Hf5Ti3Zn2 (Amm2)

This crystal was derived from Ti4Zn (I4/mmm) by replacing 62.5% of the Ti by Hf in an ordered pattern.

How was it computed?
r2SCAN: meta-GGA DFT (VASP), gave the structure
PBEsol: plane-wave DFT (VASP), relaxed for itself
PET-MAD-S 1.6: machine-learned potential, relaxed for itself

Computing times, on virtual CPUs of a shared Intel Xeon server
Method | k-points | One run
r2SCAN (VASP) | 8×7×7 | not given
r2SCAN (GPAW) | 8×7×7 | 19 min on 8 CPUs
PBEsol (VASP) | 8×7×7 | not given
PET-MAD-S 1.6 | n/a | under 1 s on 1 CPU
One run is the wall time to compute the 10-atom cell from scratch, at fixed geometry with those k-points, plus any analysis of its bands, orbitals and charges, which differs between methods.

The density of states is a broadened average over interpolated bands, and can be 20% or more from the value at the Fermi level itself.

What does the calculation predict?
Method | Formation energy (eV/atom) | Volume per atom (Å³) | Bulk modulus (GPa) | Density of states within 0.4 eV of E_F (states/eV per atom)
r2SCAN | −0.056 | 19.18 | n/a | 1.03
PBEsol | −0.051 | 18.44 | n/a | 1.12
PET-MAD-S 1.6 | −0.053 | 19.23 | 96 | n/a

It has no band gap in r2SCAN, and the states at the Fermi level are mainly Ti d and Hf d.

What is known of its stability?
At 0 K, PET-MAD-S 1.6 finds no imaginary vibration in a supercell of 40 atoms. Its r2SCAN energy of mixing from Ti4Zn and Hf4Zn in the I4/mmm structure is +24 meV/atom.

Where are the atoms?
The crystal is orthorhombic (Amm2). Its primitive cell in JSON:
{"lattice_angstrom": [[-3.1362, 3.1362, 0.0], [-3.0972, -3.0972, 0.0], [1.5486, 1.5486, 9.8714]], "species": ["Ti", "Ti", "Ti", "Hf", "Hf", "Hf", "Hf", "Hf", "Zn", "Zn"], "fractional": [[0.0, 0.1945, 0.389], [0.5, 0.3096, 0.6192], [0.5, 0.9065, 0.8131], [0.5, 0.6984, 0.3967], [0.0, 0.8056, 0.6111], [0.0, 0.4101, 0.8201], [0.5, 0.0899, 0.1799], [0.0, 0.5919, 0.1838], [0.0, 0.997, 0.9939], [0.5, 0.4966, 0.9933]]}